Computed properties of La5AgS8 (F-43m)

This crystal was built from Sc5AgS8 (F-43m) by replacing Sc by La.

The geometry is from r2SCAN (our DFT code, 500 eV cutoff) under symmetry constraints. Single-point runs followed with the hybrid HSE06 (our DFT code). Values from PBEsol (our DFT code) and the machine-learned potential PET-MAD-S 1.6 follow a separate relaxation.

Computing times, on virtual CPUs of a shared AMD EPYC server
Method | k-points | One run
r2SCAN (our DFT code) | 5×5×5 | 81 s on 1 CPU
r2SCAN (VASP) | 5×5×5 | not given
PBEsol (our DFT code) | 5×5×5 | 43 s on 1 CPU
TPSS (Quantum ESPRESSO) | 5×5×5 | not given
TASK (VASP) | 5×5×5 | not given
B1WC (VASP) | 3×3×3 | not given
HSE06 (our DFT code) | 3×3×3 | 1.9 min on 2 CPUs
PET-MAD-S 1.6 | n/a | under 1 s on 1 CPU
One run is the wall time to compute the 14-atom cell from scratch, at fixed geometry with those k-points, plus any analysis of its bands, orbitals and charges, which differs between methods.

The formation energy's elemental references include the S8 molecule.

data_La5AgS8
_symmetry_space_group_name_H-M 'F-43m'
_symmetry_Int_Tables_number 216
_cell_length_a 11.938
_cell_length_b 11.938
_cell_length_c 11.938
_cell_angle_alpha 90
_cell_angle_beta 90
_cell_angle_gamma 90
loop_
_atom_site_label
_atom_site_fract_x
_atom_site_fract_y
_atom_site_fract_z
S1 0.1161 0.1161 0.3839
S2 0.1315 0.1315 0.8685
La1 0.25 0.25 0.25
La2 0.1284 0.1284 0.6284
Ag1 0 0 0

Ag has 4 S at 2.72 Å.

At 0 K, PBEsol finds no imaginary vibration at the zone centre.

Property | r2SCAN | HSE06 | PBEsol | PET-MAD-S 1.6
Band gap (eV) | 2.49 | 3.06 | 2.00 | n/a
Formation energy (eV/atom) | −2.151 | n/a | −1.842 | −2.148
Volume per atom (Å³) | 30.38 | n/a | 29.08 | 30.14
Bulk modulus (GPa) | n/a | n/a | 53 | 48
Harmonic-mean electron mass (m_e) | 0.715 | n/a | 0.685 | n/a
Harmonic-mean hole mass (m_e) | 2.19 | n/a | 2.17 | n/a
Shear modulus (GPa) | n/a | n/a | 12 | 12
Debye temperature from elasticity (K) | n/a | n/a | 182 | 181

In r2SCAN the gap is nearly direct; the valence edge is mainly S p and Ag d; the conduction edge is mainly La d. TASK in the program VASP disagrees on the harmonic-mean electron mass, giving 0.902 m_e.